SrCdBiF (P4/nmm)

This crystal was derived from SrCdSbF (P4/nmm; itself made from BaCdSbF by substitution) by replacing Sb by Bi.

How was it computed?
GPAW relaxed the cell in PBEsol, with GPAW's PBE PAW data sets, plane waves to 600 eV, Gaussian smearing of 0.02 eV. That geometry also served for the hybrid HSE06@PBE (GPAW) and GLLB-SC (GPAW). A copy was also relaxed with the machine-learned potential SevenNet-l3i5.

Computing times, on virtual CPUs of a shared server
Method | k-points | One run
PBEsol (GPAW) | 6×6×3 | 3.2 min on 2 CPUs
GLLB-SC (GPAW) | 6×6×3 | 2.5 min on 2 CPUs
HSE06@PBE (GPAW) | 3×3×2 | 2.5 min on 2 CPUs
SevenNet-l3i5 | n/a | under 1 s on 1 CPU
One run is the wall time to compute the 8-atom cell from scratch, at fixed geometry with those k-points, plus any analysis of its bands, orbitals and charges, which differs between methods.

Spin-orbit coupling is left out of the properties listed below, though the crystal holds Bi.

What does the calculation predict?
Property | Method and value
Band gap (eV) | PBEsol gives 0.42, HSE06@PBE gives 1.10, GLLB-SC gives 0.96
Formation energy (eV/atom) | PBEsol gives −1.693, SevenNet-l3i5 gives −1.714
Volume per atom (Å³) | PBEsol gives 23.84, SevenNet-l3i5 gives 26.04
Bulk modulus (GPa) | SevenNet-l3i5 gives 45
Harmonic-mean electron mass (m_e) | PBEsol gives 0.073, GLLB-SC gives 0.193
Harmonic-mean hole mass (m_e) | PBEsol gives 0.35

In PBEsol the gap is nearly direct; the valence edge is mainly Bi p; the conduction edge is mainly Bi s and Bi p.

What is known of its stability?
At 0 K, SevenNet-l3i5 finds no imaginary vibration in a supercell of 32 atoms.

Where are the atoms?
The crystal is tetragonal (P4/nmm). Its primitive cell in fractional coordinates:
a, b, c = 4.484, 4.484, 9.485 Å; α, β, γ = 90°, 90°, 90°
F 0.5 0.5 0.5
F 0 0 0.5
Sr 0 0.5 0.6271
Sr 0.5 0 0.3729
Cd 0.5 0.5 0
Cd 0 0 0
Bi 0 0.5 0.2043
Bi 0.5 0 0.7957

Sr has 4 F at 2.55 Å.